Relaxed structures: SnGeSi2O8

Shear strain was applied to SnGeSi2O8 between [001] and [100]. The strain is the decrease of the right angle between them, in hundredths of a radian. Indices refer to the conventional cell of the ordered crystal (Immm). Only the atoms relaxed in the strained cells.

SnGeSi2O8 (Immm), relaxed in rSCAN (VASP):
{"group": "Immm", "cell": {"a": 5.733, "b": 6.128, "c": 6.288}, "sites": [["Ge", "2d", 0, 0.5, 0], ["O", "4i", 0, 0, 0.1789], ["O", "4j", 0, 0.5, 0.3174], ["O", "8n", 0.2352, 0.2893, 0], ["Si", "4e", 0.2454, 0, 0], ["Sn", "2c", 0, 0, 0.5]]}

SnGeSi2O8 (Immm), relaxed in PBE (CP2K):
{"group": "Immm", "cell": {"a": 5.824, "b": 6.216, "c": 6.399}, "sites": [["Ge", "2d", 0, 0.5, 0], ["O", "4i", 0, 0, 0.1772], ["O", "4j", 0, 0.5, 0.3198], ["O", "8n", 0.2351, 0.2901, 0], ["Si", "4e", 0.2455, 0, 0], ["Sn", "2c", 0, 0, 0.5]]}

SnGeSi2O8 (Immm), +1.5% shear strain between [001] and [100], relaxed in PBEsol (VASP):
{"group": "C2/m", "cell": {"a": 8.476, "b": 6.153, "c": 5.751, "beta": 131.86}, "sites": [["Ge", "2b", 0, 0.5, 0], ["O", "4i", 0.1787, 0, 0.1782], ["O", "4i", 0.1822, 0, 0.6819], ["O", "8j", 0.0005, 0.29, 0.7663], ["Si", "4i", 0.0009, 0, 0.7552], ["Sn", "2d", 0, 0.5, 0.5]]}

SnGeSi2O8 (Immm), +1.5% shear strain between [001] and [100], relaxed in PBE (CP2K):
{"group": "C2/m", "cell": {"a": 8.588, "b": 6.216, "c": 5.823, "beta": 131.83}, "sites": [["Ge", "2b", 0, 0.5, 0], ["O", "4i", 0.1771, 0, 0.1768], ["O", "4i", 0.1802, 0, 0.6804], ["O", "8j", 0.0003, 0.2901, 0.7652], ["Si", "4i", 0.0011, 0, 0.7557], ["Sn", "2d", 0, 0.5, 0.5]]}

SnGeSi2O8 (Immm), +3% shear strain between [001] and [100], relaxed in PBEsol (VASP):
{"group": "C2/m", "cell": {"a": 8.412, "b": 6.153, "c": 5.752, "beta": 131.39}, "sites": [["Ge", "2b", 0, 0.5, 0], ["O", "4i", 0.1788, 0, 0.1776], ["O", "4i", 0.1823, 0, 0.6817], ["O", "8j", 0.001, 0.2899, 0.7667], ["Si", "4i", 0.0019, 0, 0.7562], ["Sn", "2d", 0, 0.5, 0.5]]}

SnGeSi2O8 (Immm), +3% shear strain between [001] and [100], relaxed in PBE (CP2K):
{"group": "C2/m", "cell": {"a": 8.523, "b": 6.216, "c": 5.824, "beta": 131.36}, "sites": [["Ge", "2b", 0, 0.5, 0], ["O", "4i", 0.1772, 0, 0.1765], ["O", "4i", 0.1804, 0, 0.6807], ["O", "8j", 0.0008, 0.2901, 0.7656], ["Si", "4i", 0.0022, 0, 0.7569], ["Sn", "2d", 0, 0.5, 0.5]]}

SnGeSi2O8 (Immm), +4.5% shear strain between [001] and [100], relaxed in PBEsol (VASP):
{"group": "C2/m", "cell": {"a": 8.348, "b": 6.153, "c": 5.752, "beta": 130.92}, "sites": [["Ge", "2b", 0, 0.5, 0], ["O", "4i", 0.1788, 0, 0.1771], ["O", "4i", 0.1825, 0, 0.6816], ["O", "8j", 0.0015, 0.2899, 0.7672], ["Si", "4i", 0.0029, 0, 0.7574], ["Sn", "2d", 0, 0.5, 0.5]]}

SnGeSi2O8 (Immm), +4.5% shear strain between [001] and [100], relaxed in rSCAN (VASP):
{"group": "C2/m", "cell": {"a": 8.319, "b": 6.128, "c": 5.734, "beta": 130.95}, "sites": [["Ge", "2b", 0, 0.5, 0], ["O", "4i", 0.179, 0, 0.1774], ["O", "4i", 0.1831, 0, 0.6831], ["O", "8j", 0.0011, 0.2892, 0.7659], ["Si", "4i", 0.0033, 0, 0.7583], ["Sn", "2d", 0, 0.5, 0.5]]}

SnGeSi2O8 (Immm), +4.5% shear strain between [001] and [100], relaxed in PBE (CP2K):
{"group": "C2/m", "cell": {"a": 8.458, "b": 6.216, "c": 5.825, "beta": 130.89}, "sites": [["Ge", "2b", 0, 0.5, 0], ["O", "4i", 0.1772, 0, 0.1761], ["O", "4i", 0.1806, 0, 0.6812], ["O", "8j", 0.001, 0.2901, 0.7658], ["Si", "4i", 0.0034, 0, 0.7583], ["Sn", "2d", 0, 0.5, 0.5]]}
